BaPd2Cu3 (P6/mmm)

BaPd2Cu3 was built from BaNi2Cu3 (P6/mmm) by replacing Ni by Pd.

How was it computed?
We optimised the atoms and lattice with plane-wave r2SCAN, keeping the symmetry. For comparison we relaxed it with the hybrid HSE06.

Computing times, on virtual CPUs of a shared Intel Xeon server
Method | k-points | One run
r2SCAN | 9×9×10 | 79 s on 1 CPU
r2SCAN+SOC | 9×9×10 | 1.7 min on 2 CPUs
HSE06 | 7×7×8 | 74 s on 6 CPUs
One run is the wall time to compute the 6-atom cell from scratch, at fixed geometry with those k-points, plus any analysis of its bands, orbitals and charges, which differs between methods.

The plasma energy is the unscreened one, from the bands' slopes on the Fermi surface, which was sampled on a fine grid of its own, and not on the k-mesh. It is not the plasmon's energy, which is shifted by transitions between bands. Among metals that have been measured, Drude fits to optical data mostly come within 10% of such values for simple and noble metals. They are up to about 40% lower for transition metals and their compounds, and lower still for strongly correlated ones. The mean over directions is a root mean square. The resistivity is only the part that phonons cause in a perfect, ordered crystal, by the Boltzmann equation with harmonic phonons and no thermal expansion. In tests, half of 74 compounds measured 1.1 to 2 times r2SCAN's value, or 1.2 to 2.1 times PBEsol's, in part from their defects. A quarter measured more, carbides often several times as much, and a few about a third less than was computed. The mean over directions is the inverse of the mean conductivity, and is near a polycrystal's value. HSE06 tends to make a metal's bands too wide and its moments too large, so a GGA is often nearer to measurement.

Where are the atoms?
The crystal is hexagonal, P6/mmm (No. 191), with a = 5.417 Å, c = 4.171 Å. Its sites are Pd 2c (1/3, 2/3, 0); Cu 3g (0, 1/2, 1/2); Ba 1a (0, 0, 0).

What is known of its stability?
At 0 K, r2SCAN finds no imaginary vibration in a supercell of 72 atoms.

What does the calculation predict?
Property | r2SCAN | HSE06
Formation energy (eV/atom) | −0.241 | −0.332
Volume per atom (Å³) | 17.66 | 18.13
Resistivity from phonons at 300 K (mean over directions), in μΩ cm | 11.1 | n/a
Drude plasma energy (mean over directions), in eV | 4.78 | n/a

It has no band gap in r2SCAN. It has none in HSE06 either.